Relaxed structures: CdSnO3

In CdSnO3, a fraction x of the Cd atoms was replaced by Mg. Every composition used one cell of 10 atoms with 2 of these sites, and the atoms and the lattice relaxed.

MgCdSn2O6 (R3), relaxed in LDA (VASP):
{"group": "R3", "cell": {"a": 5.353, "c": 14.24}, "sites": [["Cd", "3a", 0, 0, 0.63], ["Mg", "3a", 0, 0, 0.3567], ["O", "9b", 0.0251, 0.6706, 0.4226], ["O", "9b", 0.0676, 0.3613, 0.9166], ["Sn", "3a", 0, 0, 0.1479], ["Sn", "3a", 0, 0, 0.8478]]}
